Relaxed structures: CuAlSiSe4

One point defect at a time was put into CuAlSiSe4: Al vacancy; Cu-on-Si antisite; Se-on-Si antisite. The perfect cell has 35 atoms. Its lattice was held, and the atoms relaxed.

A neutral Al vacancy in CuAlSiSe4 (I-4), 35-atom cell, spin-polarized, relaxed in PBE:
{"group": "I-4", "cell": {"a": 12.34, "c": 10.709}, "sites": [["Al", "8g", 0.1025, 0.8072, 0.7547], ["Cu", "2a", 0, 0, 0], ["Cu", "8g", 0.1057, 0.3055, 0.5072], ["Se", "8g", 0.0357, 0.6164, 0.1166], ["Se", "8g", 0.038, 0.1493, 0.3745], ["Se", "8g", 0.0532, 0.6475, 0.6395], ["Se", "8g", 0.061, 0.1533, 0.8726], ["Se", "8g", 0.2366, 0.7408, 0.373], ["Si", "2b", 0, 0, 0.5], ["Si", "8g", 0.0974, 0.3068, 0.9935]]}

A neutral Cu-on-Si antisite in CuAlSiSe4 (I-4), 35-atom cell, spin-polarized, relaxed in PBE:
{"group": "I-4", "cell": {"a": 12.34, "c": 10.709}, "sites": [["Al", "2a", 0, 0, 0], ["Al", "8g", 0.1036, 0.3021, 0.4986], ["Cu", "2c", 0, 0.5, 0.25], ["Cu", "2d", 0, 0.5, 0.75], ["Cu", "8g", 0.0997, 0.8011, 0.2442], ["Se", "8g", 0.0425, 0.6519, 0.1205], ["Se", "8g", 0.0442, 0.1617, 0.8795], ["Se", "8g", 0.0538, 0.1405, 0.3784], ["Se", "8g", 0.0585, 0.6534, 0.62], ["Se", "8g", 0.24, 0.2495, 0.1255], ["Si", "8g", 0.1016, 0.7989, 0.748]]}

A neutral Se-on-Si antisite in CuAlSiSe4 (I-4), 35-atom cell, relaxed in PBE:
{"group": "I-4", "cell": {"a": 12.34, "c": 10.709}, "sites": [["Al", "2c", 0, 0.5, 0.25], ["Al", "8g", 0.1044, 0.7973, 0.755], ["Cu", "2a", 0, 0, 0], ["Cu", "8g", 0.0985, 0.3011, 0.4911], ["Se", "2b", 0, 0, 0.5], ["Se", "8g", 0.0407, 0.1615, 0.3509], ["Se", "8g", 0.0416, 0.6604, 0.1286], ["Se", "8g", 0.0527, 0.6416, 0.6285], ["Se", "8g", 0.0583, 0.1546, 0.8714], ["Se", "8g", 0.2383, 0.7524, 0.3776], ["Si", "8g", 0.1034, 0.3002, 0.9979]]}
